Crystal record: ScSb3SeTe5 (R3m)

This crystal was built from BiSb3SeTe5 (R3m; itself made from BiSb3Te6 by substitution) by replacing Bi by Sc.

Method
Our DFT code relaxed the cell in r2SCAN+D3(BJ), with our DFT code's soft PAW datasets, plane waves to 500 eV, Gaussian smearing of 0.1 eV. That geometry also served for the hybrid HSE06+D3(BJ) (VASP). A copy was also relaxed with rVV10 (our DFT code).

Computing times, on virtual CPUs of a shared AMD EPYC server
Method | k-points | One run
r2SCAN+D3(BJ) (our DFT code) | 8×8×8 | 2 min on 4 CPUs
rVV10 (our DFT code) | 8×8×8 | 92 s on 2 CPUs
B3LYP (our DFT code) | 4×4×4 | 2.2 min on 4 CPUs
HSE06+D3(BJ) (VASP) | 4×4×4 | not given
One run is the wall time to compute the 10-atom cell from scratch, at fixed geometry with those k-points, plus any analysis of its bands, orbitals and charges, which differs between methods. Semilocal runs correct the energies, forces and stresses of HSE06+D3(BJ) (VASP) for a coarse k-mesh, and a single run's time leaves them out.

Spin-orbit coupling is left out of the properties listed below, though the crystal holds Sb and Te. The HSE06+D3(BJ) k-mesh is coarse, which can put its gap about 0.05 eV off.

Structure
The crystal is trigonal (R3m). Its primitive cell in fractional coordinates:
a, b, c = 4.188, 4.188, 20.49 Å; α, β, γ = 90°, 95.87°, 120°
Se 0.9928 0.4964 0.4892
Sb 0.6021 0.301 0.9031
Sb 0.4009 0.7004 0.1013
Sb 0.3901 0.195 0.5851
Te 0.7903 0.3952 0.1855
Te 0.7789 0.8895 0.6684
Te 0.2249 0.1124 0.3374
Te 0.2114 0.6057 0.8171
Te 0.9999 0 0.9999
Sc 0.6088 0.8044 0.4132

Stability
At 0 K, r2SCAN+D3(BJ) finds no imaginary vibration at the zone centre.

Properties
Band gap (eV): r2SCAN+D3(BJ) gives 0.34, HSE06+D3(BJ) gives 0.47, rVV10 gives 0.22
Formation energy (eV/atom): r2SCAN+D3(BJ) gives −0.497, rVV10 gives −0.421
Volume per atom (Å³): r2SCAN+D3(BJ) gives 30.91, rVV10 gives 32.17
Harmonic-mean electron mass (m_e): HSE06+D3(BJ) gives 0.190
Harmonic-mean hole mass (m_e): HSE06+D3(BJ) gives 0.19

In r2SCAN+D3(BJ) the gap is direct. The hybrid B3LYP in our DFT code disagrees on the band gap, giving 0.85 eV. VdW-DF2 in the program VASP disagrees on the volume per atom, giving 35.52 Å³.